Relaxed structures: Y2Co2RhGe

In Y2Co2RhGe, every Ge atom was replaced by Si, Sn or Pb. Each began in the structure of Y2Co2RhGe, and the atoms and the lattice relaxed within its symmetry.

Y2Co2RhGe (C2/m), relaxed in PBEsol (our DFT code):
{"group": "C2/m", "cell": {"a": 8.264, "b": 5.229, "c": 5.115, "beta": 120.58}, "sites": [["Co", "4e", 0.25, 0.25, 0], ["Ge", "2a", 0, 0, 0], ["Rh", "2c", 0, 0, 0.5], ["Y", "4i", 0.1209, 0.5, 0.3623]]}

Y2Co2RhGe (C2/m), relaxed in vdW-DF3-opt2 (Quantum ESPRESSO):
{"group": "C2/m", "cell": {"a": 8.276, "b": 5.249, "c": 5.153, "beta": 120.48}, "sites": [["Co", "4e", 0.25, 0.25, 0], ["Ge", "2a", 0, 0, 0], ["Rh", "2c", 0, 0, 0.5], ["Y", "4i", 0.1205, 0.5, 0.3605]]}

Y2Co2RhSi (C2/m), relaxed in vdW-DF3-opt2 (Quantum ESPRESSO):
{"group": "C2/m", "cell": {"a": 8.173, "b": 5.239, "c": 5.052, "beta": 119.47}, "sites": [["Co", "4e", 0.25, 0.25, 0], ["Rh", "2c", 0, 0, 0.5], ["Si", "2a", 0, 0, 0], ["Y", "4i", 0.1219, 0.5, 0.361]]}

Y2Co2RhSi (C2/m), relaxed in r2SCAN (our DFT code):
{"group": "C2/m", "cell": {"a": 8.164, "b": 5.255, "c": 5.065, "beta": 119.24}, "sites": [["Co", "4e", 0.25, 0.25, 0], ["Rh", "2c", 0, 0, 0.5], ["Si", "2a", 0, 0, 0], ["Y", "4i", 0.1221, 0.5, 0.3599]]}

Y2Co2RhSi (C2/m), relaxed in HSE06 (our DFT code):
{"group": "C2/m", "cell": {"a": 7.996, "b": 5.301, "c": 5.013, "beta": 117.52}, "sites": [["Co", "4e", 0.25, 0.25, 0], ["Rh", "2c", 0, 0, 0.5], ["Si", "2a", 0, 0, 0], ["Y", "4i", 0.125, 0.5, 0.356]]}

Y2Co2RhSn (C2/m), spin-polarized, relaxed in r2SCAN (our DFT code) (doubtful):
{"group": "C2/m", "cell": {"a": 9.419, "b": 5.213, "c": 5.496, "beta": 124.89}, "sites": [["Co", "4f", 0.25, 0.25, 0.5], ["Rh", "2c", 0, 0, 0.5], ["Sn", "2a", 0, 0, 0], ["Y", "4i", 0.1172, 0.5, 0.8455]]}

Y2Co2RhSn (C2/m), held on the lattice of Y2Co2RhGe, relaxed in PBEsol (our DFT code):
{"group": "C2/m", "cell": {"a": 8.264, "b": 5.229, "c": 5.115, "beta": 120.58}, "sites": [["Co", "4e", 0.25, 0.25, 0], ["Rh", "2c", 0, 0, 0.5], ["Sn", "2a", 0, 0, 0], ["Y", "4i", 0.1203, 0.5, 0.3658]]}

Y2Co2RhSn (C2/m), held on the lattice of Y2Co2RhGe, relaxed in r2SCAN (our DFT code):
{"group": "C2/m", "cell": {"a": 8.281, "b": 5.27, "c": 5.171, "beta": 120.29}, "sites": [["Co", "4e", 0.25, 0.25, 0], ["Rh", "2c", 0, 0, 0.5], ["Sn", "2a", 0, 0, 0], ["Y", "4i", 0.1203, 0.5, 0.3634]]}

Y2Co2RhSn (C2/m), held on the lattice of Y2Co2RhGe, relaxed in HSE06 (our DFT code):
{"group": "C2/m", "cell": {"a": 8.099, "b": 5.32, "c": 5.129, "beta": 118.63}, "sites": [["Co", "4e", 0.25, 0.25, 0], ["Rh", "2c", 0, 0, 0.5], ["Sn", "2a", 0, 0, 0], ["Y", "4i", 0.1233, 0.5, 0.3584]]}
